SnGeAsBr (Pmm2)

This crystal was built from Sn2AsBr (Amm2; itself made from SnS by substitution) by making a 2 + 2 superlattice of Sn and Ge (001) planes (on the ordered crystal's own axes).

Structure relaxed by r2SCAN+rVV10 in our DFT code. Also run on that structure: LDA (VASP). Relaxed separately: rVV10 (our DFT code).

Computing times, on virtual CPUs of a shared Intel Xeon (Granite Rapids) server
Method | k-points | One run
r2SCAN+rVV10 (our DFT code) | 9×9×3 | 96 s on 4 CPUs
r2SCAN+rVV10 (VASP) | 9×9×3 | not given
rVV10 (our DFT code) | 9×9×3 | 2.6 min on 1 CPU
LDA (VASP) | 9×9×3 | not given
One run is the wall time to compute the 8-atom cell from scratch, at fixed geometry with those k-points, plus any analysis of its bands, orbitals and charges, which differs between methods.

A machine-learned potential finds that this structure, once disturbed, distorts and gains at least 37 meV per atom. The formation energy's elemental references include the Br2 molecule. The density of states is a broadened average over interpolated bands, and can be 20% or more from the value at the Fermi level itself.

The crystal is orthorhombic (Pmm2). Its primitive cell in extended XYZ format, in Å:
8
Lattice="0 -4.1088 0 -4.1695 0 0 0 0 -12.0207" pbc="T T T"
As -2.085 0 -10.207
As 0 0 -4.225
Br 0 -2.054 -7.646
Br -2.085 -2.054 -1.408
Ge 0 -2.054 -10.363
Ge -2.085 0 -7.819
Sn -2.085 -2.054 -4.809
Sn 0 0 -1.607

Method | Formation energy (eV/atom) | Volume per atom (Å³) | Density of states within 0.4 eV of E_F (states/eV per atom)
r2SCAN+rVV10 | −0.054 | 25.74 | 0.14
rVV10 | −0.170 | 27.72 | 0.19
LDA | n/a | n/a | 0.19

It has no band gap in r2SCAN+rVV10.